Relaxed structures: Ti3InAl2

In Ti3InAl2, one Ti atom in 12 (next to 8 Al and 4 Ti) was replaced by V, Nb or Mo. All runs used one cell of 24 atoms, in which the atoms and the lattice relaxed.

Ti3InAl2 (P4/mmm), relaxed in r2SCAN+SOC:
{"group": "P4/mmm", "cell": {"a": 2.882, "c": 12.278}, "sites": [["Al", "2h", 0.5, 0.5, 0.1602], ["In", "1d", 0.5, 0.5, 0.5], ["Ti", "1a", 0, 0, 0], ["Ti", "2g", 0, 0, 0.3171]]}

Ti3InAl2 (P4/mmm), relaxed in HSE06:
{"group": "P4/mmm", "cell": {"a": 2.877, "c": 12.283}, "sites": [["Al", "2h", 0.5, 0.5, 0.1605], ["In", "1d", 0.5, 0.5, 0.5], ["Ti", "1a", 0, 0, 0], ["Ti", "2g", 0, 0, 0.3172]]}

V substituting for Ti (next to 8 Al and 4 Ti) in Ti3InAl2 (P4/mmm), 1 in 12, relaxed in r2SCAN:
{"group": "I4/mmm", "cell": {"a": 5.745, "c": 24.464}, "sites": [["Al", "16m", 0.2461, 0.2461, 0.0789], ["In", "8f", 0.25, 0.25, 0.25], ["Ti", "2b", 0, 0, 0.5], ["Ti", "4c", 0, 0.5, 0], ["Ti", "4e", 0, 0, 0.1584], ["Ti", "4e", 0, 0, 0.3427], ["Ti", "8g", 0, 0.5, 0.158], ["V", "2a", 0, 0, 0]]}

V substituting for Ti (next to 8 Al and 4 Ti) in Ti3InAl2 (P4/mmm), 1 in 12, relaxed in PBEsol:
{"group": "I4/mmm", "cell": {"a": 5.706, "c": 24.284}, "sites": [["Al", "16m", 0.2463, 0.2463, 0.079], ["In", "8f", 0.25, 0.25, 0.25], ["Ti", "2b", 0, 0, 0.5], ["Ti", "4c", 0, 0.5, 0], ["Ti", "4e", 0, 0, 0.1587], ["Ti", "4e", 0, 0, 0.3424], ["Ti", "8g", 0, 0.5, 0.1582], ["V", "2a", 0, 0, 0]]}

V substituting for Ti (next to 8 Al and 4 Ti) in Ti3InAl2 (P4/mmm), 1 in 12, relaxed in r2SCAN+SOC:
{"group": "I4/mmm", "cell": {"a": 5.745, "c": 24.459}, "sites": [["Al", "16m", 0.2461, 0.2461, 0.0789], ["In", "8f", 0.25, 0.25, 0.25], ["Ti", "2b", 0, 0, 0.5], ["Ti", "4c", 0, 0.5, 0], ["Ti", "4e", 0, 0, 0.1584], ["Ti", "4e", 0, 0, 0.3427], ["Ti", "8g", 0, 0.5, 0.1581], ["V", "2a", 0, 0, 0]]}

V substituting for Ti (next to 8 Al and 4 Ti) in Ti3InAl2 (P4/mmm), 1 in 12, relaxed in HSE06:
{"group": "I4/mmm", "cell": {"a": 5.736, "c": 24.459}, "sites": [["Al", "16m", 0.2463, 0.2463, 0.0791], ["In", "8f", 0.25, 0.25, 0.25], ["Ti", "2b", 0, 0, 0.5], ["Ti", "4c", 0, 0.5, 0], ["Ti", "4e", 0, 0, 0.1583], ["Ti", "4e", 0, 0, 0.3427], ["Ti", "8g", 0, 0.5, 0.1583], ["V", "2a", 0, 0, 0]]}

Nb substituting for Ti (next to 8 Al and 4 Ti) in Ti3InAl2 (P4/mmm), 1 in 12, relaxed in r2SCAN:
{"group": "I4/mmm", "cell": {"a": 5.761, "c": 24.636}, "sites": [["Al", "16m", 0.2499, 0.2499, 0.4195], ["In", "8f", 0.25, 0.25, 0.25], ["Nb", "2a", 0, 0, 0], ["Ti", "2b", 0, 0, 0.5], ["Ti", "4c", 0, 0.5, 0], ["Ti", "4e", 0, 0, 0.1583], ["Ti", "4e", 0, 0, 0.3415], ["Ti", "8g", 0, 0.5, 0.1591]]}

Nb substituting for Ti (next to 8 Al and 4 Ti) in Ti3InAl2 (P4/mmm), 1 in 12, relaxed in PBEsol:
{"group": "I4/mmm", "cell": {"a": 5.723, "c": 24.447}, "sites": [["Al", "16m", 0.2497, 0.2497, 0.4194], ["In", "8f", 0.25, 0.25, 0.25], ["Nb", "2a", 0, 0, 0], ["Ti", "2b", 0, 0, 0.5], ["Ti", "4c", 0, 0.5, 0], ["Ti", "4e", 0, 0, 0.1586], ["Ti", "4e", 0, 0, 0.3413], ["Ti", "8g", 0, 0.5, 0.1593]]}

Nb substituting for Ti (next to 8 Al and 4 Ti) in Ti3InAl2 (P4/mmm), 1 in 12, relaxed in r2SCAN+SOC:
{"group": "I4/mmm", "cell": {"a": 5.762, "c": 24.629}, "sites": [["Al", "16m", 0.2498, 0.2498, 0.4195], ["In", "8f", 0.25, 0.25, 0.25], ["Nb", "2a", 0, 0, 0], ["Ti", "2b", 0, 0, 0.5], ["Ti", "4c", 0, 0.5, 0], ["Ti", "4e", 0, 0, 0.1583], ["Ti", "4e", 0, 0, 0.3415], ["Ti", "8g", 0, 0.5, 0.1592]]}

Nb substituting for Ti (next to 8 Al and 4 Ti) in Ti3InAl2 (P4/mmm), 1 in 12, relaxed in HSE06:
{"group": "I4/mmm", "cell": {"a": 5.753, "c": 24.635}, "sites": [["Al", "16m", 0.2494, 0.2494, 0.0806], ["In", "8f", 0.25, 0.25, 0.25], ["Nb", "2a", 0, 0, 0], ["Ti", "2b", 0, 0, 0.5], ["Ti", "4c", 0, 0.5, 0], ["Ti", "4e", 0, 0, 0.1585], ["Ti", "4e", 0, 0, 0.3417], ["Ti", "8g", 0, 0.5, 0.1594]]}

Mo substituting for Ti (next to 8 Al and 4 Ti) in Ti3InAl2 (P4/mmm), 1 in 12, relaxed in r2SCAN:
{"group": "I4/mmm", "cell": {"a": 5.748, "c": 24.505}, "sites": [["Al", "16m", 0.2469, 0.2469, 0.0794], ["In", "8f", 0.25, 0.25, 0.25], ["Mo", "2a", 0, 0, 0], ["Ti", "2b", 0, 0, 0.5], ["Ti", "4c", 0, 0.5, 0], ["Ti", "4e", 0, 0, 0.1583], ["Ti", "4e", 0, 0, 0.3426], ["Ti", "8g", 0, 0.5, 0.1583]]}

Mo substituting for Ti (next to 8 Al and 4 Ti) in Ti3InAl2 (P4/mmm), 1 in 12, relaxed in PBEsol:
{"group": "I4/mmm", "cell": {"a": 5.709, "c": 24.332}, "sites": [["Al", "16m", 0.2473, 0.2473, 0.0795], ["In", "8f", 0.25, 0.25, 0.25], ["Mo", "2a", 0, 0, 0], ["Ti", "2b", 0, 0, 0.5], ["Ti", "4c", 0, 0.5, 0], ["Ti", "4e", 0, 0, 0.1585], ["Ti", "4e", 0, 0, 0.3423], ["Ti", "8g", 0, 0.5, 0.1585]]}

Mo substituting for Ti (next to 8 Al and 4 Ti) in Ti3InAl2 (P4/mmm), 1 in 12, relaxed in r2SCAN+SOC:
{"group": "I4/mmm", "cell": {"a": 5.748, "c": 24.496}, "sites": [["Al", "16m", 0.2469, 0.2469, 0.0794], ["In", "8f", 0.25, 0.25, 0.25], ["Mo", "2a", 0, 0, 0], ["Ti", "2b", 0, 0, 0.5], ["Ti", "4c", 0, 0.5, 0], ["Ti", "4e", 0, 0, 0.1583], ["Ti", "4e", 0, 0, 0.3425], ["Ti", "8g", 0, 0.5, 0.1583]]}

Mo substituting for Ti (next to 8 Al and 4 Ti) in Ti3InAl2 (P4/mmm), 1 in 12, relaxed in HSE06:
{"group": "I4/mmm", "cell": {"a": 5.74, "c": 24.487}, "sites": [["Al", "16m", 0.246, 0.246, 0.0794], ["In", "8f", 0.25, 0.25, 0.25], ["Mo", "2a", 0, 0, 0], ["Ti", "2b", 0, 0, 0.5], ["Ti", "4c", 0, 0.5, 0], ["Ti", "4e", 0, 0, 0.1584], ["Ti", "4e", 0, 0, 0.3429], ["Ti", "8g", 0, 0.5, 0.1585]]}
